Relaxed structures: SrHfN2

One point defect at a time was put into SrHfN2: Hf vacancy; Sr interstitial. The perfect cell has 28 atoms. Its lattice was held, and the atoms relaxed.

A neutral Hf vacancy in SrHfN2 (R-3m), 28-atom cell, spin-polarized, relaxed in PBEsol (VASP):
{"group": "R-3", "cell": {"a": 8.776, "c": 17.587}, "sites": [["Hf", "18f", 0.0491, 0.8094, 0.6669], ["N", "6c", 0, 0, 0.2681], ["N", "18f", 0.0417, 0.805, 0.4003], ["N", "18f", 0.0567, 0.7819, 0.9291], ["Sr", "3b", 0, 0, 0.5], ["Sr", "18f", 0.053, 0.8211, 0.1609]]}

A neutral Sr interstitial in SrHfN2 (R-3m), 28-atom cell, relaxed in PBEsol (VASP):
{"group": "R3", "cell": {"a": 8.776, "c": 17.587}, "sites": [["Hf", "3a", 0, 0, 0.9098], ["Hf", "9b", 0.0513, 0.8148, 0.5983], ["Hf", "9b", 0.1427, 0.4301, 0.927], ["N", "3a", 0, 0, 0.195], ["N", "3a", 0, 0, 0.6633], ["N", "9b", 0.0429, 0.8093, 0.861], ["N", "9b", 0.0522, 0.8162, 0.3256], ["N", "9b", 0.1354, 0.4212, 0.6591], ["N", "9b", 0.1448, 0.4355, 0.1964], ["Sr", "3a", 0, 0, 0.0598], ["Sr", "3a", 0, 0, 0.4261], ["Sr", "9b", 0.0337, 0.6048, 0.7712], ["Sr", "9b", 0.1298, 0.4292, 0.4257]]}
